Relaxed structures: Ti3IrSi4

In Ti3IrSi4, every Ti atom was replaced by Nb or Hf. Each began in the structure of Ti3IrSi4, and the atoms and the lattice relaxed within its symmetry.

Ti3IrSi4 (Pm), relaxed in LDA (SIESTA):
{"group": "Pm", "cell": {"a": 4.861, "b": 3.745, "c": 6.104, "beta": 91.51}, "sites": [["Ir", "1a", 0.6278, 0, 0.3263], ["Si", "1a", 0.1506, 0, 0.4497], ["Si", "1a", 0.3574, 0, 0.9539], ["Si", "1b", 0.6451, 0.5, 0.0572], ["Si", "1b", 0.8457, 0.5, 0.5349], ["Ti", "1a", 0.8724, 0, 0.826], ["Ti", "1b", 0.1395, 0.5, 0.1748], ["Ti", "1b", 0.3616, 0.5, 0.6771]]}

Nb3IrSi4 (Pm), relaxed in LDA (SIESTA):
{"group": "Pm", "cell": {"a": 4.877, "b": 3.803, "c": 6.296, "beta": 92.93}, "sites": [["Ir", "1a", 0.6141, 0, 0.341], ["Nb", "1a", 0.8698, 0, 0.8043], ["Nb", "1b", 0.1509, 0.5, 0.1789], ["Nb", "1b", 0.3669, 0.5, 0.6803], ["Si", "1a", 0.1411, 0, 0.4525], ["Si", "1a", 0.3645, 0, 0.9581], ["Si", "1b", 0.6544, 0.5, 0.0642], ["Si", "1b", 0.8384, 0.5, 0.5207]]}

Hf3IrSi4 (Pm), relaxed in LDA (SIESTA):
{"group": "Pm", "cell": {"a": 5.083, "b": 3.803, "c": 6.424, "beta": 92.29}, "sites": [["Hf", "1a", 0.8794, 0, 0.8177], ["Hf", "1b", 0.1418, 0.5, 0.1746], ["Hf", "1b", 0.3631, 0.5, 0.6763], ["Ir", "1a", 0.6178, 0, 0.3363], ["Si", "1a", 0.1446, 0, 0.4453], ["Si", "1a", 0.3714, 0, 0.9614], ["Si", "1b", 0.6439, 0.5, 0.0687], ["Si", "1b", 0.8381, 0.5, 0.5196]]}

Hf3IrSi4 (Pm), held on the lattice of Ti3IrSi4, relaxed in PBEsol (Quantum ESPRESSO):
{"group": "Pm", "cell": {"a": 4.897, "b": 3.762, "c": 6.138, "beta": 91.58}, "sites": [["Hf", "1a", 0.8768, 0, 0.8243], ["Hf", "1b", 0.1383, 0.5, 0.1733], ["Hf", "1b", 0.3632, 0.5, 0.6751], ["Ir", "1a", 0.6248, 0, 0.33], ["Si", "1a", 0.1419, 0, 0.4461], ["Si", "1a", 0.3713, 0, 0.9613], ["Si", "1b", 0.6407, 0.5, 0.0658], ["Si", "1b", 0.8431, 0.5, 0.5239]]}

Hf3IrSi4 (Pm), held on the lattice of Ti3IrSi4, relaxed in LDA (SIESTA):
{"group": "Pm", "cell": {"a": 4.861, "b": 3.744, "c": 6.105, "beta": 91.52}, "sites": [["Hf", "1a", 0.876, 0, 0.8245], ["Hf", "1b", 0.1379, 0.5, 0.1736], ["Hf", "1b", 0.3634, 0.5, 0.6753], ["Ir", "1a", 0.6254, 0, 0.3297], ["Si", "1a", 0.1431, 0, 0.4467], ["Si", "1a", 0.3694, 0, 0.9604], ["Si", "1b", 0.6409, 0.5, 0.0643], ["Si", "1b", 0.8439, 0.5, 0.5255]]}
